Magnetic moments of TbErFe2O6 (P1)

The starting structure is that of DyYMn2O6 (P3), with Y replaced by Tb, Mn replaced by Fe, and Dy replaced by Er.

Method
VASP relaxed the atoms and the lattice in PBE+U, with PBE PAW potentials (O, Fe_pv, Tb_3, Er_3), a 520 eV cutoff, Gaussian smearing of 0.05 eV, U = 5.3 eV on Fe d and 4×4×2 k-points along the computed cell's own vectors. r2SCAN was run once at that geometry, with no U, from the same starting spins. The spins are collinear and spin–orbit coupling is left out, so no moment has an orbital part. An atom's moment is the part within a sphere round it, so the atoms' moments needn't add up to the cell's. In a test, such moments on V to Ni lay typically 0.2 to 0.4 μB from measured ordered moments. In a test, a search of spin orders like the one below ended with antiparallel spins for three in four known antiferromagnets, and with parallel ones for seven in eight ferromagnets.

Computing times, on virtual CPUs of a shared server
Method | k-points | Work | Runs | Total CPU time
PBE+U (VASP) | 4×4×2 | 1 cell of 30 atoms, relaxed | 6 | 4.5 h
r2SCAN (VASP) | 4×4×2 | 1 cell of 30 atoms, fixed geometry | 1 | 2.2 h
A total includes any relaxation, mostly from another method's geometry, and further runs for band edges, spin states, other properties or references, whose cells and meshes can differ.

The relaxed crystal lies within 0.1 Å of the higher symmetry P3. In a test of crystals so near a higher symmetry, about one in twenty had stopped over 1 meV per atom short of its minimum. The 4f electrons of Tb are frozen in the core, as in Tb³⁺, so no computed moment includes theirs. By Hund's rules the free ion has 9 μB, from spin and orbit together, and a crystal's field can lower that. The 4f electrons of Er are frozen in the core, as in Er³⁺, so no computed moment includes theirs. By Hund's rules the free ion has 9 μB, from spin and orbit together, and a crystal's field can lower that. The PBE+U formation energy is against the pure elements, each relaxed by the same method but with no U on Fe. It includes the fitted corrections of Wang et al. (2021) that the Materials Project uses: −0.687 eV for each O and −2.256 eV for each Fe. In a test on known compounds, such values lay typically 0.05 eV per atom from measured enthalpies, and over 0.18 in one case of ten. It doesn't show whether the crystal is stable against other compounds.

Structure
The crystal is triclinic (P1). Its 30-atom cell in extended XYZ format, in Å:
30
Lattice="6.1209 -0.0005 -0.0032 -3.0609 5.3008 0.003 -0.0061 0.0032 11.797" pbc="T T T"
O 1.085 5.178 9.862
O -1.978 3.657 9.869
O 0.877 1.767 9.866
O 1.944 3.652 3.955
O -1.077 5.161 3.958
O -0.869 1.794 3.95
O 2.133 3.369 7.817
O 2.127 0.167 7.816
O 4.903 1.766 7.824
O 3.973 0.143 1.94
O 4.01 3.376 1.932
O 1.195 1.79 1.932
O 3.063 1.756 11.514
O 3.074 1.768 5.591
O -0.012 3.522 6.122
O 6.108 0.015 6.092
O 6.104 0.001 0.225
O 0.007 3.547 0.22
Fe 2.035 3.53 5.879
Fe 2.042 0.003 5.879
Fe 5.094 1.773 5.879
Fe 1.009 5.303 11.795
Fe 4.076 3.534 11.791
Fe 1.017 1.774 11.792
Tb -0.006 3.534 8.625
Tb 6.112 0.002 8.619
Tb 6.117 0.004 2.73
Er -0.001 3.536 2.728
Er 3.059 1.764 9.139
Er 3.064 1.767 3.23

Spin moments in μB, without the 4f electrons of Tb and Er, in the same order of atoms:
PBE+U: 0.10 −0.11 −0.11 0.11 0.11 −0.10 0.10 0.10 −0.09 0.09 −0.10 −0.10 −0.08 0.08 0.09 0.08 −0.08 −0.09 4.26 4.26 −4.22 4.22 −4.26 −4.26 0.00 0.00 0.00 0.00 0.00 0.00
r2SCAN: 0.12 −0.13 −0.13 0.14 0.14 −0.12 0.12 0.12 −0.11 0.11 −0.12 −0.12 −0.11 0.11 0.12 0.12 −0.12 −0.12 4.05 4.05 −3.97 3.97 −4.05 −4.05 0.00 0.00 0.00 0.00 0.01 −0.01

Results
Property | Method and value
Net spin moment of the 30-atom cell, without the 4f electrons of Tb and Er | PBE+U gives 0.00 μB, r2SCAN gives 0.00 μB
Formation energy | PBE+U gives −2.886 eV/atom
Volume | PBE+U gives 12.76 Å³ per atom

In PBE+U the state given has antiparallel spins that cancel, and a gap at the computed k-points. Its spins started with sizes of 5 μB on Fe. The crystal was first relaxed from a start with parallel spins, and two other patterns of signs were then tried at that geometry. The lower lay 109 meV per atom of Fe below the first state, so it was relaxed in its turn and is the one given. The first had parallel spins, with a net moment of 30.00 μB for this cell. An order that wasn't tried may lie lower. The relaxation kept the symmetry of the atoms and their starting spins. Any distortions of under 0.02 Å were then averaged out. The crystal started in the space group P3 and ended in P1. That change may belong to this one state at 0 K, and need not be seen in a sample.